Tetragonal TiMoN from first principles

The starting structure is that of Ti2N (I4_1/amd), with half of the Ti replaced by Mo in one ordered arrangement.

Quantum ESPRESSO relaxed the cell in PBEsol, with GBRV 1.5 ultrasoft PBEsol pseudopotentials, cutoffs of 50 Ry for the orbitals and 400 Ry for the density, and Gaussian smearing of 0.1 eV. A copy was also relaxed with the machine-learned potential PET-OMat-S.

Computing times, on virtual CPUs of a shared server
Method | k-points | One run
PBEsol (Quantum ESPRESSO) | 11×11×11 | 2.1 min on 8 CPUs
PET-OMat-S | n/a | under 1 s on 1 CPU
One run is the wall time to compute the 6-atom cell from scratch, at fixed geometry with those k-points, plus any analysis of its bands, orbitals and charges, which differs between methods.

The density of states is a broadened average over interpolated bands, and can be 20% or more from the value at the Fermi level itself.

The crystal is tetragonal (I-4m2). Its primitive cell in JSON:
{"lattice_angstrom": [[-2.1001, 2.1001, 3.9724], [2.1001, -2.1001, 3.9724], [2.1001, 2.1001, -3.9724]], "species": ["N", "N", "Ti", "Ti", "Mo", "Mo"], "fractional": [[0.75, 0.25, 0.5], [0.0, 0.0, 0.0], [0.0099, 0.5099, 0.5], [0.4901, 0.9901, 0.5], [0.2585, 0.2585, 0.0], [0.7415, 0.7415, 0.0]]}

Formation energy (eV/atom): PBEsol gives −0.970, PET-OMat-S gives −0.840
Bulk modulus (GPa): PET-OMat-S gives 188
Density of states within 0.4 eV of E_F (states/eV per atom): PBEsol gives 0.60

At 0 K, PET-OMat-S finds no imaginary vibration in a supercell of 48 atoms.